Tetragonal CaLa2Mg from first principles

CaLa2Mg was derived from CaLa2Zn (P4/mmm) by replacing Zn by Mg.

Our DFT code relaxed the cell in PBEsol, with our DFT code's soft PAW datasets, plane waves to 420 eV, Gaussian smearing of 0.1 eV. A copy was also relaxed with r2SCAN (our DFT code).

Computing times, on virtual CPUs of a shared AMD EPYC server
Method | k-points | One run
PBEsol (our DFT code) | 10×10×5 | 22 s on 1 CPU
r2SCAN (our DFT code) | 10×10×5 | 41 s on 1 CPU
mBEEF (VASP) | 10×10×5 | not given
HSE06 (our DFT code) | 8×8×4 | 74 s on 2 CPUs
One run is the wall time to compute the 4-atom cell from scratch, at fixed geometry with those k-points, plus any analysis of its bands, orbitals and charges, which differs between methods.

The plasma energy is the unscreened one, from the bands' slopes on the Fermi surface, which was sampled on a fine grid of its own, and not on the k-mesh. It is not the plasmon's energy, which is shifted by transitions between bands. Among metals that have been measured, Drude fits to optical data mostly come within 10% of such values for simple and noble metals. They are up to about 40% lower for transition metals and their compounds, and lower still for strongly correlated ones. The mean over directions is a root mean square. The resistivity is only the part that phonons cause in a perfect, ordered crystal, by the Boltzmann equation with harmonic phonons and no thermal expansion. In tests, half of 74 compounds measured 1.1 to 2 times r2SCAN's value, or 1.2 to 2.1 times PBEsol's, in part from their defects. A quarter measured more, carbides often several times as much, and a few about a third less than was computed. The mean over directions is the inverse of the mean conductivity, and is near a polycrystal's value.

Property | Method and value
Formation energy (eV/atom) | PBEsol gives 0.010, r2SCAN gives −0.025
Volume per atom (Å³) | PBEsol gives 33.58, r2SCAN gives 35.85
Resistivity from phonons at 300 K (mean over directions), in μΩ cm | PBEsol gives 66.1, r2SCAN gives 71.4
Drude plasma energy (mean over directions), in eV | PBEsol gives 2.68, r2SCAN gives 2.39

It has no band gap in PBEsol, and the states at the Fermi level are mainly La d. It has none in HSE06 either. The machine-learned potential SevenNet-0 has no result, as it relaxes the parent to another structure.

At 0 K, PBEsol finds no imaginary vibration in a supercell of 128 atoms.

The crystal is tetragonal (P4/mmm). Its primitive cell in extended XYZ format, in Å:
4
Lattice="3.9961 0 0 0 3.9961 0 0 0 8.4118" pbc="T T T"
Ca 0 0 0
Mg 0 0 4.206
La 1.998 1.998 2.381
La 1.998 1.998 6.03